HfTi3Mo4N4 (I4mm)

This crystal was derived from HfMoN (P4/nmm) by replacing 75% of the Hf by Ti in an ordered pattern.

The geometry is from r2SCAN (our DFT code, 500 eV cutoff) under symmetry constraints. Values from the hybrid HSE06 (our DFT code) and the machine-learned potential MACE-MPA-0 follow a separate relaxation.

Computing times, on virtual CPUs of a shared AMD EPYC server
Method | k-points | One run
r2SCAN (our DFT code) | 8×8×8 | 1.7 min on 1 CPU
MVS (VASP) | 8×8×8 | not given
r2SCAN+D3(BJ)-ATM (our DFT code) | 8×8×8 | 71 s on 1 CPU
HSE06 (our DFT code) | 8×8×8 | 75 s on 12 CPUs
MACE-MPA-0 | n/a | under 1 s on 1 CPU
One run is the wall time to compute the 12-atom cell from scratch, at fixed geometry with those k-points, plus any analysis of its bands, orbitals and charges, which differs between methods.

HSE06 tends to make a metal's bands too wide and its moments too large, so a GGA is often nearer to measurement. The density of states is a broadened average over interpolated bands, and can be 20% or more from the value at the Fermi level itself.

The crystal is tetragonal (I4mm). Its primitive cell in extended XYZ format, in Å:
12
Lattice="-3.0962 3.0962 0 -3.0962 -3.0962 0 3.0962 0 7.6189" pbc="T T T"
N 1.548 0 6.599
N -1.548 0 6.624
N -3.096 -1.548 0.978
N -3.096 1.548 0.978
Mo 1.548 0 4.51
Mo -1.548 0 4.516
Mo -3.096 -1.548 3.146
Mo -3.096 1.548 3.146
Ti -4.644 0 1.08
Ti 0 1.548 6.5
Ti 0 -1.548 6.5
Hf -1.548 0 1.137

Formation energy (eV/atom): r2SCAN gives −1.193, HSE06 gives −1.122, MACE-MPA-0 gives −1.100
Volume per atom (Å³): r2SCAN gives 12.17, HSE06 gives 12.00, MACE-MPA-0 gives 12.11
Bulk modulus (GPa): r2SCAN gives 262, MACE-MPA-0 gives 233
Density of states within 0.4 eV of E_F (states/eV per atom): r2SCAN gives 0.50, HSE06 gives 0.38
Shear modulus (GPa): r2SCAN gives 143, MACE-MPA-0 gives 103

It has no band gap in r2SCAN, and the states at the Fermi level are mainly Mo d and Ti d. It has none in HSE06 either.

At 0 K, PBEsol in our DFT code finds no imaginary vibration at the zone centre. Its r2SCAN energy of mixing from HfMoN and TiMoN in the P4/nmm structure is +16 meV/atom.